Relaxed structures: AlBNP

In AlBNP, every Al atom was replaced by Ga or In. Each began in the structure of AlBNP, and the atoms and the lattice relaxed within its symmetry.

AlBNP (P3m1), unstable to distortion according to a learned potential, relaxed in rev-vdW-DF2 (VASP):
{"group": "P3m1", "cell": {"a": 3.058, "c": 12.098}, "sites": [["Al", "1a", 0, 0, 0.3416], ["Al", "1a", 0, 0, 0.7402], ["B", "1a", 0, 0, 0.0642], ["B", "1a", 0, 0, 0.9254], ["N", "1b", "1/3", "2/3", 0.346], ["N", "1b", "1/3", "2/3", 0.865], ["P", "1c", "2/3", "1/3", 0.113], ["P", "1c", "2/3", "1/3", 0.6046]]}

GaBNP (P3m1), unstable to distortion according to a learned potential, relaxed in rev-vdW-DF2 (VASP):
{"group": "P3m1", "cell": {"a": 3.104, "c": 12.419}, "sites": [["B", "1a", 0, 0, 0.063], ["B", "1a", 0, 0, 0.9224], ["Ga", "1a", 0, 0, 0.343], ["Ga", "1a", 0, 0, 0.7349], ["N", "1b", "1/3", "2/3", 0.3492], ["N", "1b", "1/3", "2/3", 0.877], ["P", "1c", "2/3", "1/3", 0.1061], ["P", "1c", "2/3", "1/3", 0.6043]]}

InBNP (P3m1), unstable to distortion according to a learned potential, relaxed in rev-vdW-DF2 (VASP):
{"group": "P3m1", "cell": {"a": 2.923, "c": 14.941}, "sites": [["B", "1a", 0, 0, 0.0553], ["B", "1a", 0, 0, 0.9253], ["In", "1a", 0, 0, 0.2824], ["In", "1a", 0, 0, 0.7241], ["N", "1b", "1/3", "2/3", 0.4741], ["N", "1b", "1/3", "2/3", 0.9077], ["P", "1c", "2/3", "1/3", 0.1011], ["P", "1c", "2/3", "1/3", 0.5299]]}

GaBNP (P3m1), held on the lattice of AlBNP, relaxed in rev-vdW-DF2 (VASP):
{"group": "P3m1", "cell": {"a": 3.058, "c": 12.1}, "sites": [["B", "1a", 0, 0, 0.0662], ["B", "1a", 0, 0, 0.9225], ["Ga", "1a", 0, 0, 0.3373], ["Ga", "1a", 0, 0, 0.7304], ["N", "1b", "1/3", "2/3", 0.3587], ["N", "1b", "1/3", "2/3", 0.8769], ["P", "1c", "2/3", "1/3", 0.1133], ["P", "1c", "2/3", "1/3", 0.5947]]}
